Relaxed structures: TaW6

In TaW6, one W atom in 30 (site 3 of 3) was replaced by V or Mn. All runs used one cell of 35 atoms, in which the atoms and the lattice relaxed.

TaW6 (I4/mmm), relaxed in PBEsol:
{"group": "I4/mmm", "cell": {"a": 3.167, "c": 22.219}, "sites": [["Ta", "2b", 0, 0, 0.5], ["W", "4e", 0, 0, 0.0737], ["W", "4e", 0, 0, 0.2151], ["W", "4e", 0, 0, 0.3566]]}

V substituting for W (site 3 of 3) in TaW6 (I4/mmm), 1 in 30, relaxed in PBEsol:
{"group": "I4", "cell": {"a": 7.07, "c": 22.19}, "sites": [["Ta", "2a", 0, 0, 0.3001], ["Ta", "8c", 0.1, 0.3, 0.8001], ["V", "2a", 0, 0, 0.0152], ["W", "2a", 0, 0, 0.156], ["W", "2a", 0, 0, 0.4436], ["W", "2a", 0, 0, 0.5848], ["W", "2a", 0, 0, 0.7262], ["W", "2a", 0, 0, 0.8742], ["W", "8c", 0.0996, 0.2982, 0.0845], ["W", "8c", 0.0996, 0.2982, 0.944], ["W", "8c", 0.0996, 0.3003, 0.6563], ["W", "8c", 0.0998, 0.3003, 0.374], ["W", "8c", 0.1001, 0.3, 0.2262], ["W", "8c", 0.1008, 0.3007, 0.515]]}

V substituting for W (site 3 of 3) in TaW6 (I4/mmm), 1 in 30, relaxed in r2SCAN:
{"group": "I4", "cell": {"a": 7.102, "c": 22.319}, "sites": [["Ta", "2a", 0, 0, 0.3001], ["Ta", "8c", 0.1, 0.3, 0.8001], ["V", "2a", 0, 0, 0.0152], ["W", "2a", 0, 0, 0.1559], ["W", "2a", 0, 0, 0.4436], ["W", "2a", 0, 0, 0.5849], ["W", "2a", 0, 0, 0.726], ["W", "2a", 0, 0, 0.8744], ["W", "8c", 0.0996, 0.2984, 0.944], ["W", "8c", 0.0996, 0.2983, 0.0845], ["W", "8c", 0.0996, 0.3003, 0.6562], ["W", "8c", 0.0998, 0.3002, 0.3741], ["W", "8c", 0.1001, 0.3, 0.226], ["W", "8c", 0.1009, 0.3007, 0.515]]}

Mn substituting for W (site 3 of 3) in TaW6 (I4/mmm), 1 in 30, spin-polarized, relaxed in PBEsol:
{"group": "I4", "cell": {"a": 7.066, "c": 22.161}, "sites": [["Mn", "2a", 0, 0, 0.0159], ["Ta", "2a", 0, 0, 0.3], ["Ta", "8c", 0.1001, 0.3, 0.8003], ["W", "2a", 0, 0, 0.1556], ["W", "2a", 0, 0, 0.4434], ["W", "2a", 0, 0, 0.5848], ["W", "2a", 0, 0, 0.7262], ["W", "2a", 0, 0, 0.8749], ["W", "8c", 0.0991, 0.2978, 0.0842], ["W", "8c", 0.0993, 0.298, 0.944], ["W", "8c", 0.1, 0.3002, 0.226], ["W", "8c", 0.1004, 0.3002, 0.374], ["W", "8c", 0.1006, 0.3003, 0.6563], ["W", "8c", 0.1016, 0.3009, 0.515]]}

Mn substituting for W (site 3 of 3) in TaW6 (I4/mmm), 1 in 30, spin-polarized, relaxed in r2SCAN (doubtful):
{"group": "I4", "cell": {"a": 7.105, "c": 22.303}, "sites": [["Mn", "2a", 0, 0, 0.0153], ["Ta", "2a", 0, 0, 0.2999], ["Ta", "8c", 0.1001, 0.3001, 0.8003], ["W", "2a", 0, 0, 0.1552], ["W", "2a", 0, 0, 0.4434], ["W", "2a", 0, 0, 0.5849], ["W", "2a", 0, 0, 0.7261], ["W", "2a", 0, 0, 0.8752], ["W", "8c", 0.1, 0.3002, 0.226], ["W", "8c", 0.1001, 0.2997, 0.0847], ["W", "8c", 0.1001, 0.2995, 0.9437], ["W", "8c", 0.1003, 0.3, 0.6564], ["W", "8c", 0.1004, 0.3, 0.3739], ["W", "8c", 0.1026, 0.3008, 0.515]]}
